Relaxed structures: HfSnS4

Biaxial strain was applied to HfSnS4 in the (0001) plane. Positive strain is tensile. The atoms and the rest of the lattice relaxed, so that the only stress is the imposed one.

HfSnS4 (P-3m1), relaxed in vdW-DF-cx (SIESTA):
{"group": "P-3m1", "cell": {"a": 3.642, "c": 11.498}, "sites": [["Hf", "1a", 0, 0, 0], ["S", "2d", "1/3", "2/3", 0.125], ["S", "2d", "1/3", "2/3", 0.6321], ["Sn", "1b", 0, 0, 0.5]]}

HfSnS4 (P-3m1), +0.5% biaxial strain in the (0001) plane, relaxed in r2SCAN+D3(BJ) (VASP):
{"group": "P-3m1", "cell": {"a": 3.657, "c": 11.776}, "sites": [["Hf", "1a", 0, 0, 0], ["S", "2d", "1/3", "2/3", 0.1203], ["S", "2d", "1/3", "2/3", 0.6242], ["Sn", "1b", 0, 0, 0.5]]}

HfSnS4 (P-3m1), +0.5% biaxial strain in the (0001) plane, relaxed in rev-vdW-DF2 (Quantum ESPRESSO):
{"group": "P-3m1", "cell": {"a": 3.676, "c": 11.716}, "sites": [["Hf", "1a", 0, 0, 0], ["S", "2d", "1/3", "2/3", 0.122], ["S", "2d", "1/3", "2/3", 0.6275], ["Sn", "1b", 0, 0, 0.5]]}

HfSnS4 (P-3m1), +0.5% biaxial strain in the (0001) plane, relaxed in LDA (GPAW):
{"group": "P-3m1", "cell": {"a": 3.608, "c": 11.367}, "sites": [["Hf", "1a", 0, 0, 0], ["S", "2d", "1/3", "2/3", 0.1252], ["S", "2d", "1/3", "2/3", 0.6294], ["Sn", "1b", 0, 0, 0.5]]}

HfSnS4 (P-3m1), +0.5% biaxial strain in the (0001) plane, relaxed in vdW-DF-cx (SIESTA):
{"group": "P-3m1", "cell": {"a": 3.661, "c": 11.462}, "sites": [["Hf", "1a", 0, 0, 0], ["S", "2d", "1/3", "2/3", 0.1247], ["S", "2d", "1/3", "2/3", 0.6319], ["Sn", "1b", 0, 0, 0.5]]}

HfSnS4 (P-3m1), +1% biaxial strain in the (0001) plane, relaxed in r2SCAN+D3(BJ) (VASP):
{"group": "P-3m1", "cell": {"a": 3.675, "c": 11.741}, "sites": [["Hf", "1a", 0, 0, 0], ["S", "2d", "1/3", "2/3", 0.12], ["S", "2d", "1/3", "2/3", 0.624], ["Sn", "1b", 0, 0, 0.5]]}

HfSnS4 (P-3m1), +1% biaxial strain in the (0001) plane, relaxed in rev-vdW-DF2 (Quantum ESPRESSO):
{"group": "P-3m1", "cell": {"a": 3.694, "c": 11.68}, "sites": [["Hf", "1a", 0, 0, 0], ["S", "2d", "1/3", "2/3", 0.1216], ["S", "2d", "1/3", "2/3", 0.6274], ["Sn", "1b", 0, 0, 0.5]]}

HfSnS4 (P-3m1), +1% biaxial strain in the (0001) plane, relaxed in LDA (GPAW):
{"group": "P-3m1", "cell": {"a": 3.626, "c": 11.33}, "sites": [["Hf", "1a", 0, 0, 0], ["S", "2d", "1/3", "2/3", 0.1248], ["S", "2d", "1/3", "2/3", 0.6292], ["Sn", "1b", 0, 0, 0.5]]}

HfSnS4 (P-3m1), +1% biaxial strain in the (0001) plane, relaxed in vdW-DF-cx (SIESTA):
{"group": "P-3m1", "cell": {"a": 3.679, "c": 11.426}, "sites": [["Hf", "1a", 0, 0, 0], ["S", "2d", "1/3", "2/3", 0.1243], ["S", "2d", "1/3", "2/3", 0.6318], ["Sn", "1b", 0, 0, 0.5]]}

HfSnS4 (P-3m1), +1.5% biaxial strain in the (0001) plane, relaxed in r2SCAN+D3(BJ) (VASP):
{"group": "P-3m1", "cell": {"a": 3.693, "c": 11.707}, "sites": [["Hf", "1a", 0, 0, 0], ["S", "2d", "1/3", "2/3", 0.1196], ["S", "2d", "1/3", "2/3", 0.6238], ["Sn", "1b", 0, 0, 0.5]]}

HfSnS4 (P-3m1), +1.5% biaxial strain in the (0001) plane, relaxed in rev-vdW-DF2 (Quantum ESPRESSO):
{"group": "P-3m1", "cell": {"a": 3.712, "c": 11.643}, "sites": [["Hf", "1a", 0, 0, 0], ["S", "2d", "1/3", "2/3", 0.1213], ["S", "2d", "1/3", "2/3", 0.6272], ["Sn", "1b", 0, 0, 0.5]]}

HfSnS4 (P-3m1), +1.5% biaxial strain in the (0001) plane, relaxed in LDA (GPAW):
{"group": "P-3m1", "cell": {"a": 3.644, "c": 11.295}, "sites": [["Hf", "1a", 0, 0, 0], ["S", "2d", "1/3", "2/3", 0.1244], ["S", "2d", "1/3", "2/3", 0.6291], ["Sn", "1b", 0, 0, 0.5]]}

HfSnS4 (P-3m1), +1.5% biaxial strain in the (0001) plane, relaxed in vdW-DF-cx (SIESTA):
{"group": "P-3m1", "cell": {"a": 3.697, "c": 11.387}, "sites": [["Hf", "1a", 0, 0, 0], ["S", "2d", "1/3", "2/3", 0.124], ["S", "2d", "1/3", "2/3", 0.6317], ["Sn", "1b", 0, 0, 0.5]]}

HfSnS4 (P-3m1), +1.5% biaxial strain in the (0001) plane, other dimensions held, relaxed in r2SCAN+D3(BJ) (VASP):
{"group": "P-3m1", "cell": {"a": 3.693, "c": 11.809}, "sites": [["Hf", "1a", 0, 0, 0], ["S", "2d", "1/3", "2/3", 0.1187], ["S", "2d", "1/3", "2/3", 0.6229], ["Sn", "1b", 0, 0, 0.5]]}

HfSnS4 (P-3m1), +1.5% biaxial strain in the (0001) plane, other dimensions held, relaxed in rev-vdW-DF2 (Quantum ESPRESSO):
{"group": "P-3m1", "cell": {"a": 3.712, "c": 11.752}, "sites": [["Hf", "1a", 0, 0, 0], ["S", "2d", "1/3", "2/3", 0.1203], ["S", "2d", "1/3", "2/3", 0.6262], ["Sn", "1b", 0, 0, 0.5]]}

HfSnS4 (P-3m1), +1.5% biaxial strain in the (0001) plane, other dimensions held, relaxed in LDA (GPAW):
{"group": "P-3m1", "cell": {"a": 3.644, "c": 11.401}, "sites": [["Hf", "1a", 0, 0, 0], ["S", "2d", "1/3", "2/3", 0.1233], ["S", "2d", "1/3", "2/3", 0.628], ["Sn", "1b", 0, 0, 0.5]]}

HfSnS4 (P-3m1), +1.5% biaxial strain in the (0001) plane, other dimensions held, relaxed in vdW-DF-cx (SIESTA):
{"group": "P-3m1", "cell": {"a": 3.697, "c": 11.498}, "sites": [["Hf", "1a", 0, 0, 0], ["S", "2d", "1/3", "2/3", 0.1229], ["S", "2d", "1/3", "2/3", 0.6306], ["Sn", "1b", 0, 0, 0.5]]}
